Relaxed structures from a DFT study of Ti on Si's site in Si2ON2 (Cmc21)

They can include metastable forms and reference structures, such as a clean host or a free molecule. Learned potentials proposed many of the starting structures, and made any amorphous part.

A periodic cell (N32O16Si31Ti), relaxed in r2SCAN:
80
Lattice="8.8846 -5.5009 0 -8.8846 -5.5009 0 0 -5.5009 -9.712" pbc="T T T"
Si -1.573 -10.182 -9.705
Si 7.18 -10.144 -9.692
O -4.486 -12.522 -9.506
O 4.491 -12.493 -9.535
O 0.002 -9.861 -9.454
O -0.195 -15.159 -9.378
N -1.958 -11.693 -8.954
N 1.948 -11.699 -8.964
N 2.532 -8.973 -8.97
N -2.503 -8.935 -8.95
N 6.211 -8.934 -8.954
N 2.683 -14.367 -8.909
N 6.95 -11.681 -8.947
N 1.895 -6.276 -8.94
Si 1.575 -11.854 -7.29
Si -1.563 -11.842 -7.285
Si -2.835 -9.081 -7.266
Si 2.853 -9.094 -7.282
Si 5.964 -9.072 -7.262
Si -1.572 -6.312 -7.275
Si 1.568 -6.341 -7.271
Si -5.943 -9.077 -7.247
O 0.005 -12.203 -7.057
O 4.41 -9.416 -6.953
O -0.006 -6.628 -6.992
O -4.389 -9.431 -6.945
N -2.509 -13.063 -6.526
N 2.525 -13.071 -6.525
N -6.914 -10.323 -6.543
N -1.891 -10.319 -6.53
N 1.913 -10.332 -6.545
N 6.921 -10.306 -6.531
N -2.487 -7.562 -6.523
N 2.493 -7.58 -6.533
Si 1.579 -10.185 -4.865
Si -6.004 -7.441 -4.86
Si -2.864 -7.42 -4.852
Si 2.885 -7.428 -4.871
Si -1.57 -4.669 -4.862
Si 1.58 -4.687 -4.869
Si -1.55 -10.169 -4.85
Si 6.024 -7.414 -4.85
O 0.017 -9.838 -4.581
O -4.437 -7.108 -4.593
O 4.452 -7.086 -4.607
O 0.008 -4.359 -4.633
N -1.934 -11.676 -4.097
N 1.925 -11.718 -4.146
N -6.383 -8.952 -4.111
N -2.485 -8.93 -4.101
N 2.536 -8.946 -4.14
N 6.409 -8.924 -4.1
N -1.947 -6.175 -4.098
N 1.946 -6.199 -4.11
Si 2.913 -9.081 -2.474
Si -7.312 -6.362 -2.475
Si -2.885 -9.076 -2.436
Si 1.57 -6.355 -2.437
Si -1.573 -6.339 -2.426
Si 7.312 -6.318 -2.421
Si -2.835 -3.578 -2.428
Si 2.857 -3.603 -2.439
O 0.001 -12.127 -2.177
O -4.454 -9.409 -2.198
O 4.476 -9.393 -2.191
O -0.002 -6.685 -2.193
N 1.98 -10.343 -1.816
N -1.989 -10.325 -1.664
N -6.414 -7.601 -1.689
N -2.513 -7.57 -1.67
N 2.498 -7.597 -1.673
N 6.428 -7.582 -1.668
N -1.929 -4.827 -1.668
N 1.939 -4.847 -1.679
Si -2.923 -7.405 -0.002
Si 2.933 -7.386 -0.009
Si 1.573 -4.693 -0.004
Ti -7.368 -4.598 -0.016
Si 2.85 -1.952 -0.017
Si -2.841 -1.919 -0.003

A periodic cell (N32O16Si31Ti, charge +2), relaxed in r2SCAN:
80
Lattice="8.8846 -5.5009 0 -8.8846 -5.5009 0 0 -5.5009 -9.712" pbc="T T T"
Si 7.17 -10.137 -9.694
O 4.402 -12.488 -9.644
Si 1.498 -10.057 -9.62
O -0.056 -9.725 -9.629
O -4.432 -12.469 -9.499
O -0.192 -15.204 -9.278
N -2.644 -14.401 -8.971
N -1.906 -11.659 -8.976
N 6.846 -11.648 -8.96
N -2.573 -8.905 -8.958
N 1.925 -11.596 -8.93
N -6.743 -11.353 -8.862
N 2.422 -8.784 -8.919
N -6.034 -10.037 -8.785
Si 1.614 -11.914 -7.268
Si -1.523 -11.822 -7.299
Si -2.811 -9.074 -7.254
Si 2.841 -9.069 -7.253
Si 5.977 -9.032 -7.276
Si -1.61 -6.289 -7.306
Si -5.894 -9.336 -7.167
O -0.026 -6.659 -7.202
Si 1.534 -6.305 -7.224
O 0.037 -12.243 -7.079
O 4.41 -9.376 -7.015
O -4.328 -9.476 -6.813
N -1.802 -10.284 -6.559
N -6.346 -7.727 -6.622
N -2.518 -13.016 -6.549
N 1.961 -10.377 -6.545
N 6.939 -10.275 -6.544
N 2.443 -7.572 -6.509
N -2.486 -7.542 -6.536
N 1.938 -4.899 -6.363
Si -1.508 -10.155 -4.866
Si 1.603 -10.239 -4.873
Si -6.01 -7.545 -4.905
Si -2.873 -7.426 -4.872
Si 2.879 -7.435 -4.861
Si 6.004 -7.364 -4.875
Si -1.619 -4.643 -4.861
Si 1.515 -4.733 -4.741
O 0.061 -9.857 -4.559
O -4.46 -7.195 -4.621
O 4.426 -7.027 -4.609
O -0.043 -4.382 -4.519
N 1.921 -11.807 -4.2
N 2.568 -8.98 -4.161
N -1.935 -11.649 -4.114
N -2.434 -8.912 -4.114
N 6.353 -8.887 -4.128
N -2.016 -6.147 -4.111
N -6.4 -9.017 -4.022
N 1.885 -6.276 -4.032
Si 2.909 -9.162 -2.515
Si -2.806 -9.063 -2.451
Si -7.331 -6.455 -2.527
Si -2.871 -3.516 -2.458
Si 1.432 -6.479 -2.433
Si -1.688 -6.275 -2.442
Si 7.331 -6.311 -2.447
Si 2.966 -3.644 -2.384
O -0.004 -12.232 -2.215
O -4.365 -9.456 -2.168
O 4.448 -9.302 -2.156
O -0.109 -6.558 -2.118
N 1.959 -10.424 -1.895
N -1.882 -10.292 -1.68
N -2.531 -7.55 -1.683
N 6.39 -7.53 -1.689
N -2.031 -4.784 -1.685
N 2.279 -7.764 -1.552
N -6.424 -7.653 -1.642
N 2.236 -5.1 -1.489
Si 2.966 -6.596 -0.447
Ti 1.44 -9.655 -0.268
Si -2.877 -7.375 -0.01
Si -1.644 -4.635 -0.027
Si -2.884 -1.9 -0.032
Si 2.906 -1.8 -0.002

A periodic cell (N32O16Si31Ti, charge -2), relaxed in r2SCAN:
80
Lattice="8.8846 -5.5009 0 -8.8846 -5.5009 0 0 -5.5009 -9.712" pbc="T T T"
Si 2.854 -12.921 -9.691
Ti 1.148 -15.651 -9.563
O -4.402 -12.662 -9.524
O 4.436 -12.6 -9.495
O -0.006 -9.837 -9.522
N -2.406 -14.451 -8.992
N -1.932 -11.684 -9.002
N 1.932 -11.664 -8.958
N 6.985 -11.691 -9.038
N 2.527 -8.963 -8.981
N -2.5 -8.924 -9.013
N 2.419 -14.343 -8.874
N 1.961 -6.3 -8.938
O 0.082 -5.036 -8.009
Si -1.322 -6.219 -7.386
Si -1.581 -11.814 -7.322
Si 1.578 -11.818 -7.282
Si -6.008 -9.072 -7.255
Si 6.044 -9.103 -7.334
Si -2.84 -9 -7.328
Si 2.873 -9.039 -7.295
Si 1.418 -6.276 -7.309
O -0.006 -12.129 -7.055
O 4.455 -9.385 -7.105
O -4.414 -9.334 -7.086
O 0.015 -6.992 -6.754
N -2.502 -13.067 -6.579
N -1.947 -10.295 -6.587
N -2.473 -7.49 -6.618
N 2.481 -13.057 -6.506
N -6.804 -10.363 -6.455
N 1.962 -10.308 -6.536
N 6.899 -10.333 -6.517
N 2.503 -7.546 -6.55
Si -2.85 -7.393 -4.957
Si -1.587 -10.167 -4.911
Si 1.57 -10.163 -4.867
Si -6.012 -7.407 -4.852
Si 2.851 -7.417 -4.892
Si 5.999 -7.436 -4.91
Si -1.576 -4.678 -4.884
Si 1.6 -4.68 -4.85
O -0.014 -9.871 -4.641
O -4.43 -7.087 -4.645
O 4.435 -7.118 -4.627
O 0.009 -4.361 -4.648
N -1.964 -11.689 -4.177
N -2.512 -8.917 -4.176
N 1.94 -11.678 -4.117
N -6.406 -8.91 -4.093
N 2.468 -8.915 -4.106
N 6.379 -8.936 -4.128
N -1.943 -6.182 -4.122
N 1.961 -6.181 -4.078
Si -2.878 -9.08 -2.497
Si -1.58 -6.328 -2.461
Si 7.265 -6.341 -2.495
Si -2.92 -3.585 -2.462
Si 2.8 -9.103 -2.418
Si -7.356 -6.323 -2.442
Si 1.581 -6.329 -2.422
Si 2.852 -3.556 -2.434
O -0.048 -12.217 -2.265
O -4.456 -9.356 -2.226
O 4.394 -9.433 -2.214
O -0.003 -6.616 -2.184
N -2.022 -10.352 -1.772
N 1.823 -10.314 -1.74
N -6.409 -7.559 -1.683
N -2.469 -7.589 -1.715
N 2.471 -7.578 -1.654
N 6.335 -7.575 -1.726
N -1.976 -4.821 -1.709
N 1.956 -4.817 -1.677
Si -1.393 -10.17 -0.114
Si -2.824 -7.465 -0.035
Si -1.585 -4.664 -0.04
Si 1.576 -4.663 -0.007
Si -2.865 -1.892 -0.034
Si 2.89 -1.938 -0.01

A periodic cell (N32O16Si31Ti, charge -4, atomic moments summing to 1.4 μB), relaxed in r2SCAN:
80
Lattice="8.8846 -5.5009 0 -8.8846 -5.5009 0 0 -5.5009 -9.712" pbc="T T T"
Si 2.886 -12.96 -9.703
Si 2.85 -7.429 -9.7
Ti 1.082 -15.673 -9.644
O -4.432 -12.628 -9.55
O 4.453 -12.505 -9.558
O -0.008 -9.861 -9.503
N -2.532 -14.473 -8.981
N -1.954 -11.69 -8.992
N 1.931 -11.696 -8.975
N 6.958 -11.673 -8.999
N 2.548 -8.997 -8.988
N -2.515 -8.92 -8.999
N 2.61 -14.386 -8.918
N 1.937 -6.347 -8.896
O 0.048 -5.115 -7.856
Si -1.285 -6.177 -7.373
Si -1.58 -11.828 -7.318
Si 1.585 -11.846 -7.299
Si -5.971 -9.095 -7.301
Si 5.996 -9.114 -7.324
Si -2.833 -8.993 -7.304
Si 2.842 -9.033 -7.289
Si 1.362 -6.245 -7.314
O -0.005 -12.149 -7.062
O -4.383 -9.36 -6.99
O 4.416 -9.38 -7.029
O 0 -7.037 -6.668
N -2.509 -13.071 -6.571
N -1.917 -10.296 -6.586
N 1.936 -10.321 -6.554
N -2.479 -7.488 -6.605
N 2.493 -7.541 -6.557
N 2.493 -13.077 -6.524
N 6.83 -10.335 -6.479
N -6.77 -10.358 -6.45
Si -2.851 -7.395 -4.956
Si -1.568 -10.159 -4.907
Si 1.592 -10.17 -4.868
Si -6.018 -7.42 -4.872
Si 2.857 -7.406 -4.923
Si 6.004 -7.422 -4.904
Si -1.589 -4.674 -4.876
Si 1.604 -4.679 -4.868
O 0.003 -4.376 -4.654
O 0.004 -9.863 -4.634
O -4.434 -7.112 -4.64
O 4.441 -7.087 -4.636
N -1.969 -11.673 -4.177
N -2.494 -8.91 -4.166
N 2.518 -8.907 -4.154
N 1.948 -11.693 -4.15
N -6.421 -8.91 -4.09
N 6.395 -8.914 -4.109
N -1.966 -6.174 -4.101
N 1.965 -6.177 -4.087
Si -2.882 -9.085 -2.491
Si 2.82 -9.081 -2.457
Si 7.285 -6.33 -2.49
O -0.036 -12.256 -2.385
Si -7.347 -6.288 -2.441
Si -1.584 -6.333 -2.446
Si 1.592 -6.328 -2.431
Si -2.895 -3.566 -2.443
Si 2.834 -3.538 -2.43
O 4.42 -9.402 -2.229
O -4.47 -9.344 -2.248
O 0 -6.607 -2.208
N 1.838 -10.268 -1.871
N -2.047 -10.36 -1.776
N -6.421 -7.551 -1.678
N -2.482 -7.589 -1.704
N 2.514 -7.552 -1.69
N 6.378 -7.572 -1.705
N -1.97 -4.821 -1.692
N 1.941 -4.809 -1.681
Si -1.355 -10.131 -0.111
Si -2.862 -7.479 -0.019
Si -1.596 -4.666 -0.019
Si 1.582 -4.688 -0.002
Si -2.857 -1.859 -0.012

A periodic cell (N32O16Si31Ti, charge -3, atomic moments summing to 0.8 μB), relaxed in r2SCAN:
80
Lattice="8.8846 -5.5009 0 -8.8846 -5.5009 0 0 -5.5009 -9.712" pbc="T T T"
Si 2.875 -12.93 -9.697
Ti 1.109 -15.632 -9.571
O -4.437 -12.626 -9.541
O 4.449 -12.536 -9.533
O -0.011 -9.851 -9.507
N -2.493 -14.454 -8.989
N -1.954 -11.684 -8.997
N 1.927 -11.679 -8.967
N 6.981 -11.676 -9.03
N 2.539 -8.983 -8.985
N -2.51 -8.917 -9.007
N 2.519 -14.357 -8.903
N 1.914 -6.337 -8.919
O 0.066 -5.118 -7.91
Si -1.295 -6.188 -7.382
Si -1.587 -11.818 -7.32
Si 1.578 -11.837 -7.291
Si -5.99 -9.092 -7.285
Si 6.01 -9.105 -7.326
Si -2.838 -8.99 -7.316
Si 2.852 -9.038 -7.29
Si 1.382 -6.265 -7.31
O -0.011 -12.143 -7.065
O 4.429 -9.386 -7.059
O -4.397 -9.349 -7.037
O 0 -7.029 -6.697
N -2.513 -13.065 -6.573
N -1.932 -10.291 -6.587
N -2.485 -7.48 -6.618
N 2.483 -13.074 -6.518
N -6.777 -10.369 -6.451
N 1.943 -10.319 -6.544
N 6.856 -10.329 -6.497
N 2.497 -7.548 -6.547
Si -2.857 -7.389 -4.963
Si -1.58 -10.156 -4.909
Si 1.577 -10.166 -4.867
Si -6.02 -7.419 -4.865
Si 2.854 -7.421 -4.903
Si 6.002 -7.426 -4.903
Si -1.583 -4.675 -4.882
Si 1.604 -4.687 -4.862
O 0.007 -4.377 -4.654
O -0.007 -9.864 -4.635
O -4.439 -7.099 -4.643
O 4.438 -7.108 -4.622
N -1.964 -11.676 -4.175
N -2.508 -8.908 -4.171
N 1.933 -11.692 -4.137
N -6.416 -8.915 -4.093
N 2.492 -8.919 -4.121
N 6.394 -8.92 -4.117
N -1.963 -6.175 -4.112
N 1.963 -6.186 -4.08
Si -2.892 -9.078 -2.496
Si -1.587 -6.33 -2.454
Si 7.273 -6.323 -2.489
Si -2.901 -3.57 -2.453
Si 2.81 -9.108 -2.427
Si -7.341 -6.302 -2.449
Si 1.581 -6.336 -2.426
Si 2.833 -3.553 -2.432
O -0.04 -12.198 -2.285
O -4.472 -9.353 -2.239
O 4.414 -9.405 -2.22
O -0.008 -6.626 -2.198
N -2.05 -10.348 -1.768
N 1.851 -10.307 -1.783
N -6.427 -7.563 -1.684
N -2.486 -7.586 -1.707
N 2.483 -7.574 -1.667
N 6.364 -7.569 -1.716
N -1.97 -4.819 -1.701
N 1.941 -4.82 -1.678
Si -1.395 -10.131 -0.107
Si -2.866 -7.461 -0.027
Si -1.594 -4.663 -0.029
Si 1.576 -4.675 -0.003
Si -2.858 -1.871 -0.026
Si 2.85 -1.93 0

A periodic cell (N32O16Si31Ti, charge -1, atomic moments summing to 0.9 μB), relaxed in r2SCAN:
80
Lattice="8.8846 -5.5009 0 -8.8846 -5.5009 0 0 -5.5009 -9.712" pbc="T T T"
Ti 1.447 -15.547 -9.672
Si -1.579 -10.189 -9.707
Si 7.161 -10.112 -9.705
O 4.518 -12.42 -9.566
O -4.506 -12.511 -9.535
O 0.002 -9.889 -9.456
O -0.295 -14.963 -9.441
N -1.976 -11.702 -8.959
N 1.955 -11.726 -8.963
N 6.988 -11.671 -8.957
N 2.55 -9.008 -8.972
N 6.121 -8.951 -8.963
N -2.505 -8.929 -8.951
N -6.067 -8.87 -8.901
N 1.865 -6.338 -8.936
Si -1.562 -11.855 -7.295
Si 1.58 -11.881 -7.292
Si -5.908 -9.086 -7.254
Si -2.826 -9.081 -7.262
Si 2.838 -9.111 -7.279
Si 5.934 -9.078 -7.267
Si 1.573 -6.357 -7.293
Si -1.558 -6.304 -7.28
O 0.002 -12.227 -7.069
O -4.361 -9.437 -6.873
O 4.392 -9.428 -6.915
O -0.004 -6.609 -6.944
N -6.895 -10.336 -6.554
N -2.519 -13.069 -6.535
N 2.526 -13.09 -6.518
N 1.903 -10.355 -6.546
N -1.87 -10.324 -6.543
N 6.907 -10.303 -6.537
N -2.481 -7.556 -6.531
N 2.478 -7.603 -6.525
Si -1.544 -10.179 -4.858
Si 1.586 -10.207 -4.856
Si -6.015 -7.459 -4.856
Si 2.877 -7.45 -4.87
Si -2.867 -7.426 -4.86
Si 6.016 -7.421 -4.857
Si -1.576 -4.674 -4.869
Si 1.582 -4.708 -4.885
O 0.005 -4.376 -4.652
O 0.019 -9.852 -4.584
O -4.441 -7.128 -4.594
O 4.446 -7.091 -4.617
N 1.912 -11.747 -4.152
N -1.945 -11.682 -4.108
N -6.391 -8.974 -4.115
N 2.542 -8.963 -4.143
N -2.479 -8.936 -4.113
N 6.406 -8.929 -4.103
N -1.957 -6.178 -4.1
N 1.943 -6.215 -4.11
Si 2.876 -9.118 -2.454
Si -7.319 -6.357 -2.462
Si -2.892 -9.088 -2.449
Si 1.578 -6.375 -2.433
Si -1.577 -6.35 -2.427
Si 7.31 -6.332 -2.43
Si -2.854 -3.587 -2.429
Si 2.843 -3.612 -2.44
O -0.013 -12.179 -2.212
O -4.462 -9.415 -2.222
O 4.464 -9.404 -2.198
O -0.005 -6.687 -2.205
N 1.935 -10.354 -1.849
N -2.015 -10.345 -1.678
N -6.428 -7.621 -1.692
N -2.52 -7.583 -1.675
N 2.511 -7.604 -1.673
N 6.426 -7.594 -1.674
N 1.937 -4.863 -1.68
N -1.938 -4.837 -1.67
Si -2.953 -7.413 -0.009
Si 2.969 -7.41 -0.004
Si 1.583 -4.72 -0.001
Si 2.822 -1.958 -0.013
Si -2.829 -1.901 -0.009

A periodic cell (N32O16Si31Ti, charge +1, atomic moments summing to 0.6 μB), relaxed in r2SCAN:
80
Lattice="8.8846 -5.5009 0 -8.8846 -5.5009 0 0 -5.5009 -9.712" pbc="T T T"
Si -1.583 -10.183 -9.706
Si 7.152 -10.163 -9.686
Si -2.87 -7.472 -9.699
O -4.42 -12.471 -9.499
O -0.021 -9.789 -9.49
O 4.413 -12.716 -9.44
O -0.216 -15.224 -9.278
N -1.897 -11.704 -8.959
N 6.833 -11.678 -8.95
N 1.951 -11.591 -8.979
N 6.218 -8.93 -8.96
N 2.439 -8.776 -8.968
N -6.721 -11.362 -8.874
N -2.512 -8.962 -8.926
N -5.967 -10.067 -8.794
Si -1.532 -11.852 -7.283
Si 1.595 -11.858 -7.307
Si 5.962 -9.06 -7.267
Si 2.83 -9.035 -7.295
Si -1.603 -6.308 -7.3
Si -5.897 -9.295 -7.203
Si -2.8 -9.097 -7.236
O -0.013 -6.639 -7.213
Si 1.545 -6.274 -7.246
O 0.036 -12.232 -7.069
O 4.39 -9.372 -7.011
O -4.337 -9.423 -6.806
N 2.546 -13.164 -6.666
N 1.927 -10.325 -6.582
N -2.5 -13.059 -6.528
N -1.847 -10.333 -6.526
N 6.911 -10.308 -6.529
N -2.44 -7.575 -6.516
N 2.459 -7.534 -6.537
N 1.92 -4.848 -6.404
Si 1.584 -10.187 -4.903
Si -6.001 -7.472 -4.947
Si -2.861 -7.43 -4.86
Si 2.875 -7.391 -4.879
Si 6.009 -7.397 -4.857
Si -1.536 -10.175 -4.842
Si -1.608 -4.664 -4.85
Si 1.532 -4.678 -4.768
O -4.445 -7.122 -4.667
O 0.032 -9.84 -4.577
O 4.438 -7.039 -4.626
O -0.038 -4.359 -4.55
N 1.923 -11.741 -4.221
N 2.554 -8.936 -4.198
N -1.944 -11.675 -4.09
N -6.397 -8.928 -4.094
N -2.477 -8.933 -4.101
N 6.362 -8.915 -4.104
N -1.972 -6.174 -4.092
N 1.928 -6.205 -4.056
Si 2.906 -9.115 -2.55
Si -7.339 -6.362 -2.537
Si -2.866 -9.074 -2.437
Si -1.606 -6.32 -2.424
Si 1.522 -6.319 -2.409
Si 7.303 -6.332 -2.42
Si -2.863 -3.57 -2.432
Si 2.881 -3.55 -2.428
O -0.011 -12.194 -2.217
O -4.441 -9.39 -2.183
O 4.446 -9.379 -2.189
O -0.033 -6.639 -2.139
N 1.907 -10.323 -1.917
N -1.959 -10.322 -1.665
N 2.4 -7.658 -1.655
N -2.502 -7.573 -1.67
N 6.376 -7.571 -1.656
N -6.393 -7.527 -1.683
N -1.968 -4.816 -1.664
N 1.96 -4.81 -1.668
Ti 1.451 -9.635 -0.215
Si 2.866 -7.268 -0.056
Si -2.875 -7.4 -0.003
Si -5.971 -7.285 -0.033
Si 1.548 -4.562 -0.015

A periodic cell (N32O16Si31Ti, charge -2), relaxed in r2SCAN:
80
Lattice="8.8846 -5.5009 0 -8.8846 -5.5009 0 0 -5.5009 -9.712" pbc="T T T"
Si -1.28 -15.564 -9.679
Si -2.855 -12.975 -9.692
Si -1.58 -10.192 -9.698
Si -2.851 -7.4 -9.691
Si 2.857 -7.415 -9.707
O -4.433 -12.639 -9.459
O 4.451 -12.582 -9.534
O 0.004 -9.873 -9.488
N 1.955 -11.696 -8.963
N 2.524 -8.974 -8.974
N 1.897 -6.261 -8.966
N -2.486 -14.466 -8.928
N 2.553 -14.384 -8.895
N -1.951 -11.699 -8.941
N 6.901 -11.683 -8.922
N -2.499 -8.949 -8.943
Si -1.556 -11.864 -7.279
Si 1.597 -11.867 -7.293
Si -5.979 -9.106 -7.281
Si -2.842 -9.1 -7.267
Si 2.866 -9.094 -7.299
Si 6.016 -9.11 -7.285
Si -1.572 -6.335 -7.296
Si 1.555 -6.343 -7.334
O 0.02 -12.191 -7.042
O -4.407 -9.433 -6.98
O 4.436 -9.397 -7.01
O -0.006 -6.637 -6.96
N -2.472 -13.1 -6.511
N 2.524 -13.095 -6.52
N -6.907 -10.348 -6.53
N -1.914 -10.35 -6.516
N 1.953 -10.35 -6.544
N 6.907 -10.349 -6.497
N -2.461 -7.604 -6.501
N 2.477 -7.593 -6.542
Si 1.603 -10.216 -4.863
Si -5.997 -7.475 -4.862
Si 2.879 -7.449 -4.886
Si 1.587 -4.715 -4.87
Si -1.547 -10.205 -4.838
Si -2.845 -7.461 -4.838
Si 6.034 -7.445 -4.845
Si -1.574 -4.702 -4.846
O 0.03 -9.886 -4.612
O -4.425 -7.154 -4.6
O 4.455 -7.114 -4.638
O 0.009 -4.386 -4.624
N 1.944 -11.751 -4.15
N -1.936 -11.708 -4.083
N -6.37 -8.981 -4.101
N -2.457 -8.961 -4.079
N 2.541 -8.963 -4.146
N 6.406 -8.951 -4.08
N -1.958 -6.2 -4.079
N 1.963 -6.218 -4.105
Si 2.861 -9.121 -2.456
Si -7.296 -6.383 -2.464
Si -2.817 -9.133 -2.39
Si -1.586 -6.353 -2.408
Si 1.585 -6.36 -2.433
Si 7.334 -6.352 -2.395
Si -2.867 -3.592 -2.408
Si 2.906 -3.614 -2.426
O -4.408 -9.461 -2.206
O 4.444 -9.414 -2.195
O -8.866 -6.761 -2.232
O 0 -6.602 -2.232
N 1.915 -10.363 -1.843
N -6.352 -7.606 -1.693
N -2.518 -7.587 -1.669
N 2.492 -7.609 -1.683
N 6.412 -7.602 -1.653
N 1.972 -4.853 -1.677
N -1.964 -4.845 -1.653
N -1.908 -10.368 -1.649
O -0.176 -8.76 -0.44
Ti 1.161 -9.951 -0.083
Si 2.884 -7.444 0.001
Si 1.586 -4.694 -0.007

A periodic cell (N32O16Si31Ti, charge -2, atomic moments summing to 1.4 μB), relaxed in r2SCAN:
80
Lattice="8.8846 -5.5009 0 -8.8846 -5.5009 0 0 -5.5009 -9.712" pbc="T T T"
Si -2.906 -12.963 -9.71
Si 2.951 -12.937 -9.697
Si -1.578 -10.197 -9.708
Si 1.594 -10.215 -9.703
Si 2.826 -7.43 -9.702
O 4.51 -12.485 -9.551
O -4.469 -12.598 -9.488
O 0.007 -9.902 -9.467
N -1.97 -11.705 -8.957
N 1.975 -11.715 -8.952
N 6.998 -11.658 -8.956
N 2.536 -8.995 -8.962
N 6.258 -8.986 -8.954
N -2.487 -8.93 -8.956
N -6.174 -8.889 -8.895
N 1.881 -6.294 -8.948
Si -1.556 -11.864 -7.298
Si 1.598 -11.881 -7.286
Si -5.933 -9.109 -7.271
Si -2.825 -9.085 -7.274
Si 2.855 -9.104 -7.279
Si 5.977 -9.107 -7.287
Si -1.534 -6.313 -7.296
Si 1.583 -6.338 -7.322
O 0.015 -12.212 -7.067
O 4.419 -9.424 -6.951
O -4.367 -9.433 -6.914
O 0.013 -6.629 -6.928
N -2.493 -13.092 -6.536
N 2.522 -13.105 -6.512
N -6.868 -10.354 -6.515
N 1.934 -10.359 -6.535
N -1.881 -10.336 -6.544
N 6.926 -10.325 -6.52
N -2.461 -7.571 -6.532
N 2.485 -7.602 -6.525
Si -1.542 -10.196 -4.86
Si -6.005 -7.472 -4.853
Si 2.88 -7.458 -4.872
Si -2.851 -7.443 -4.863
Si 6.028 -7.442 -4.864
Si -1.56 -4.693 -4.859
Si 1.603 -4.722 -4.864
Si 1.601 -10.22 -4.849
O 0.027 -9.877 -4.598
O -4.427 -7.145 -4.608
O 4.456 -7.118 -4.626
O 0.021 -4.394 -4.634
N 1.942 -11.75 -4.142
N -1.943 -11.699 -4.116
N -6.379 -8.979 -4.095
N -2.469 -8.952 -4.113
N 2.539 -8.967 -4.132
N 6.419 -8.944 -4.097
N -1.952 -6.193 -4.095
N 1.967 -6.224 -4.089
Si -2.858 -9.117 -2.434
Si 2.87 -9.134 -2.441
Si -7.298 -6.367 -2.443
Si -1.581 -6.361 -2.421
Si 1.587 -6.379 -2.418
Si 7.332 -6.347 -2.435
Si -2.851 -3.59 -2.423
Si 2.872 -3.615 -2.421
O 0.007 -12.245 -2.277
O -4.436 -9.445 -2.22
O 4.464 -9.403 -2.205
O -0.001 -6.654 -2.221
N 1.948 -10.373 -1.824
N -1.965 -10.367 -1.691
N -6.392 -7.623 -1.679
N -2.531 -7.589 -1.685
N 2.501 -7.619 -1.658
N 6.434 -7.6 -1.672
N 1.958 -4.867 -1.667
N -1.945 -4.846 -1.668
O -0.306 -8.849 -0.236
Si -1.439 -10.054 -0.027
Ti 1.188 -9.932 -0.01
Si -2.81 -1.882 -0.002
